Relaxed structures: NaFe2BiO6

In NaFe2BiO6, the spins of the Fe atoms were started parallel, alternating in sign from one plane of Fe to the next, or absent. The atoms, the lattice and the sizes of the moments relaxed in each state.

NaFe2BiO6 (R3), spins ferromagnetic, relaxed in PBEsol (VASP):
{"group": "R3", "cell": {"a": 5.308, "c": 12.861}, "sites": [["Bi", "3a", 0, 0, 0.4862], ["Fe", "3a", 0, 0, 0.2217], ["Fe", "3a", 0, 0, 0.7225], ["Na", "3a", 0, 0, 0.9761], ["O", "9b", 0.108, 0.3336, 0.8028], ["O", "9b", 0.1155, 0.7737, 0.299]]}

NaFe2BiO6 (R3), spins alternating (0001) planes, relaxed in r2SCAN (VASP):
{"group": "R3", "cell": {"a": 5.346, "c": 13.251}, "sites": [["Bi", "3a", 0, 0, 0.5066], ["Fe", "3a", 0, 0, 0.2696], ["Fe", "3a", 0, 0, 0.776], ["Na", "3a", 0, 0, 0.0139], ["O", "9b", 0, 0.5636, 0.0416], ["O", "9b", 0.0156, 0.44, 0.5325]]}

NaFe2BiO6 (R3), spins alternating (0001) planes, relaxed in PBEsol (VASP):
{"group": "R3", "cell": {"a": 5.315, "c": 13.092}, "sites": [["Bi", "3a", 0, 0, 0.5073], ["Fe", "3a", 0, 0, 0.2702], ["Fe", "3a", 0, 0, 0.7738], ["Na", "3a", 0, 0, 0.0157], ["O", "9b", 0.0055, 0.5665, 0.0408], ["O", "9b", 0.0117, 0.4396, 0.533]]}

NaFe2BiO6 (R3), no spin, relaxed in r2SCAN (VASP):
{"group": "R3", "cell": {"a": 5.253, "c": 12.754}, "sites": [["Bi", "3a", 0, 0, 0.4913], ["Fe", "3a", 0, 0, 0.2242], ["Fe", "3a", 0, 0, 0.7219], ["Na", "3a", 0, 0, 0.9812], ["O", "9b", 0.0917, 0.3352, 0.8005], ["O", "9b", 0.095, 0.752, 0.2972]]}

NaFe2BiO6 (R3), no spin, relaxed in PBEsol (VASP):
{"group": "R3", "cell": {"a": 5.256, "c": 12.593}, "sites": [["Bi", "3a", 0, 0, 0.4854], ["Fe", "3a", 0, 0, 0.224], ["Fe", "3a", 0, 0, 0.7216], ["Na", "3a", 0, 0, 0.9775], ["O", "9b", 0.095, 0.3348, 0.802], ["O", "9b", 0.0952, 0.7535, 0.2991]]}
